Orthorhombic BeCd2HgSe4 from first principles

BeCd2HgSe4 was modelled from BeCd2HgTe4 (Pmm2; itself made from CdTe by substitution) by replacing Te by Se.

PBEsol: plane-wave DFT (VASP), gave the structure
HSE06@PBE: hybrid DFT (GPAW), at the PBEsol geometry
MACE-MPA-0+D3(BJ): machine-learned potential, relaxed for itself

Computing times, on virtual CPUs of a shared server
Method | k-points | One run
PBEsol (VASP) | 5×3×4 | not given
GLLB-SC (GPAW) | 5×3×4 | 50 s on 2 CPUs
HSE06@PBE (GPAW) | 3×2×2 | 57 s on 2 CPUs
MACE-MPA-0+D3(BJ) | n/a | under 1 s on 1 CPU
One run is the wall time to compute the 8-atom cell from scratch, at fixed geometry with those k-points, plus any analysis of its bands, orbitals and charges, which differs between methods.

Spin-orbit coupling is left out of the properties listed below, though the crystal holds Hg.

The crystal is orthorhombic (Pmm2). Its primitive cell in JSON:
{"lattice_angstrom": [[4.0989, 0.0, 0.0], [0.0, 8.2601, 0.0], [0.0, 0.0, 5.9239]], "species": ["Be", "Cd", "Cd", "Se", "Se", "Se", "Se", "Hg"], "fractional": [[0.0, 0.0, 0.0068], [0.5, 0.7742, 0.5019], [0.5, 0.2258, 0.5019], [0.5, 0.0, 0.8147], [0.0, 0.7804, 0.2251], [0.5, 0.5, 0.7218], [0.0, 0.2196, 0.2251], [0.0, 0.5, 0.0027]]}

Band gap (eV): PBEsol gives 0.40, HSE06@PBE gives 1.32
Formation energy (eV/atom): PBEsol gives −0.483, MACE-MPA-0+D3(BJ) gives −0.490
Volume per atom (Å³): PBEsol gives 25.07, MACE-MPA-0+D3(BJ) gives 25.33
Bulk modulus (GPa): PBEsol gives 56, MACE-MPA-0+D3(BJ) gives 53
Harmonic-mean electron mass (m_e): PBEsol gives 0.064

In PBEsol the gap is direct; the valence edge is mainly Se p; the conduction edge is mainly Se s, Hg s and Cd s.

At 0 K, PBEsol finds no imaginary vibration at the zone centre.